Relaxed structures: SrRuCoO6

One point defect at a time was put into SrRuCoO6: O interstitial; F interstitial; H interstitial. The perfect cell has 27 atoms. Its lattice was held, and the atoms relaxed.

A neutral O interstitial in SrRuCoO6 (P312), 27-atom cell, spin-polarized, relaxed in r2SCAN (VASP) (doubtful):
28
Lattice="5.0296 0 5.2999 -2.5148 4.3557 5.2999 -2.5148 -4.3557 5.2999" pbc="T T T"
O -0.931 -1.573 3.514
O 1.856 -0.111 3.649
O -1.035 1.732 3.694
Sr -0.049 0.01 5.272
Sr -2.529 4.158 5.337
O -2.043 -0.115 6.794
O 3.021 0.034 6.819
O 0.914 1.741 6.826
O -1.481 2.569 6.771
O -1.629 -2.76 6.95
O 0.932 -1.639 6.966
Co 2.578 -1.382 7.816
Ru -2.566 1.389 7.842
Co -2.583 -1.472 7.915
Ru 2.43 1.493 7.919
Co -0.096 2.886 7.872
Ru -0.067 -2.922 7.971
O 1.951 -2.885 8.813
O -1.145 -1.604 8.94
O -3.163 -0.005 8.92
O 1.957 -0.044 8.932
O -1.008 1.645 8.891
O 1.406 2.651 8.971
O 0.903 -2.478 9.649
Sr -0.034 0.001 10.537
O 1.002 1.783 12.012
O 0.911 -1.661 12.201
O -2.014 0.01 12.151

A neutral O interstitial in SrRuCoO6 (P312), 27-atom cell, spin-polarized, relaxed in PBEsol (VASP):
28
Lattice="5.029 0 5.2222 -2.5145 4.3552 5.2222 -2.5145 -4.3552 5.2222" pbc="T T T"
O -0.919 -1.571 3.446
O 1.867 -0.098 3.592
O -1.038 1.73 3.639
Sr -0.037 0.006 5.201
Sr -2.527 4.141 5.259
O -1.453 2.547 6.645
O -2.034 -0.097 6.696
O 2.993 0.024 6.696
O 0.93 1.744 6.722
O -1.653 -2.738 6.84
O 0.938 -1.684 6.843
Co 2.555 -1.415 7.704
Ru -2.532 1.416 7.717
Co -2.613 -1.455 7.79
Ru 2.446 1.458 7.798
Co -0.058 2.89 7.756
Ru -0.101 -2.906 7.863
O 1.946 -2.859 8.731
O -1.146 -1.597 8.802
O 1.948 -0.071 8.799
O -3.155 0 8.781
O -0.989 1.667 8.764
O 1.414 2.641 8.843
O 0.884 -2.46 9.539
Sr -0.048 0.006 10.393
O 0.98 1.761 11.855
O 0.902 -1.64 12.026
O -2.015 0.011 11.982

A neutral F interstitial in SrRuCoO6 (P312), 27-atom cell, spin-polarized, relaxed in r2SCAN (VASP) (doubtful):
28
Lattice="5.0296 0 5.2999 -2.5148 4.3557 5.2999 -2.5148 -4.3557 5.2999" pbc="T T T"
O -0.863 -1.491 3.384
O 2.073 -0.1 3.808
O -1.013 1.731 3.788
F -1.21 -2.217 5.311
Sr 0.014 -0.077 5.295
O 3.013 -0.006 6.835
O -1.401 2.593 6.814
O 0.963 -1.711 6.95
O -1.902 -0.114 6.924
O 1.005 1.751 6.886
O -1.665 -2.88 7.238
Co 2.542 -1.456 7.882
Ru -2.477 1.404 7.861
Co -2.508 -1.491 8.04
Ru 2.523 1.435 7.961
Co 0.009 2.887 7.961
Ru 0.05 -2.93 8.062
O 1.652 -2.669 8.998
O 1.974 -0.07 8.964
O -3.077 0.004 8.973
O -0.969 1.685 8.97
O 1.49 2.593 9.037
O -0.962 -1.686 9.09
Sr -4.966 0.009 10.627
Sr -0.001 -0.011 10.611
O 0.969 1.659 12.132
O 1.037 -1.692 12.259
O -1.954 -0.021 12.252

A neutral F interstitial in SrRuCoO6 (P312), 27-atom cell, spin-polarized, relaxed in PBEsol (VASP):
28
Lattice="5.029 0 5.2222 -2.5145 4.3552 5.2222 -2.5145 -4.3552 5.2222" pbc="T T T"
O -0.879 -1.514 3.336
O -0.997 1.725 3.733
O 2.081 -0.105 3.768
F -1.23 -2.205 5.233
Sr 0.006 -0.088 5.223
O 3.026 -0.017 6.734
O -1.394 2.588 6.699
O 0.961 -1.726 6.838
O -1.924 -0.109 6.802
O 1.014 1.749 6.778
O -1.653 -2.854 7.131
Ru -2.479 1.423 7.735
Co 2.524 -1.469 7.766
Ru 2.535 1.428 7.844
Co 0.026 2.877 7.844
Co -2.505 -1.469 7.923
Ru 0.032 -2.937 7.954
O 1.966 -0.081 8.831
O -0.963 1.681 8.826
O 1.637 -2.652 8.887
O -3.063 0.013 8.851
O 1.497 2.585 8.911
O -0.963 -1.663 8.953
Sr -4.96 0.022 10.465
Sr 0.005 -0.015 10.456
O 0.949 1.648 11.958
O 1.043 -1.68 12.081
O -1.947 -0.024 12.085

A neutral H interstitial in SrRuCoO6 (P312), 27-atom cell, spin-polarized, relaxed in r2SCAN (VASP):
28
Lattice="5.0296 0 5.2999 -2.5148 4.3557 5.2999 -2.5148 -4.3557 5.2999" pbc="T T T"
O -0.989 -1.707 3.725
O 2.01 -0.032 3.717
O -0.94 1.668 3.743
Sr 0.011 -0.057 5.331
Sr 4.898 -0.039 5.317
O -1.592 -2.712 6.941
O -1.97 -0.051 6.942
O 3.044 -0.066 6.927
O -1.502 2.68 6.942
O 0.988 -1.714 6.95
O 0.929 1.608 6.984
Ru -0.06 -2.854 8.029
Co -2.542 -1.465 8.004
Co 2.53 -1.504 7.981
Ru -2.489 1.429 7.995
Ru 2.525 1.402 7.998
Co 0.004 2.846 7.994
O 1.604 -2.742 8.993
O 1.524 2.62 9.042
O -0.984 -1.625 9.058
O 2.021 -0.089 9.054
O -3.069 -0.045 9.083
O -0.944 1.691 9.058
Sr 0.213 0.027 10.627
H -2.414 -0.203 11.321
O -1.851 -0.109 12.112
O 0.986 1.699 12.232
O 0.995 -1.715 12.256

A neutral H interstitial in SrRuCoO6 (P312), 27-atom cell, spin-polarized, relaxed in PBEsol (VASP):
28
Lattice="5.029 0 5.2222 -2.5145 4.3552 5.2222 -2.5145 -4.3552 5.2222" pbc="T T T"
O -0.996 -1.702 3.678
O 2.018 -0.032 3.666
O -0.938 1.671 3.701
Sr 4.892 -0.041 5.244
Sr 0.013 -0.054 5.256
O -1.61 -2.708 6.842
O 0.99 -1.722 6.838
O 3.043 -0.07 6.827
O -1.493 2.673 6.84
O -1.96 -0.056 6.855
O 0.928 1.612 6.878
Ru -0.062 -2.865 7.894
Co -2.535 -1.462 7.899
Co 2.524 -1.504 7.87
Ru -2.49 1.431 7.889
Ru 2.529 1.403 7.883
Co 0.007 2.847 7.873
O 1.617 -2.753 8.85
O -0.982 -1.626 8.926
O 2.012 -0.093 8.925
O -0.941 1.715 8.936
O 1.515 2.624 8.907
O -3.052 -0.045 8.977
Sr 0.208 0.025 10.473
H -2.426 -0.209 11.098
O -1.864 -0.112 11.908
O 0.999 -1.704 12.085
O 0.99 1.7 12.053
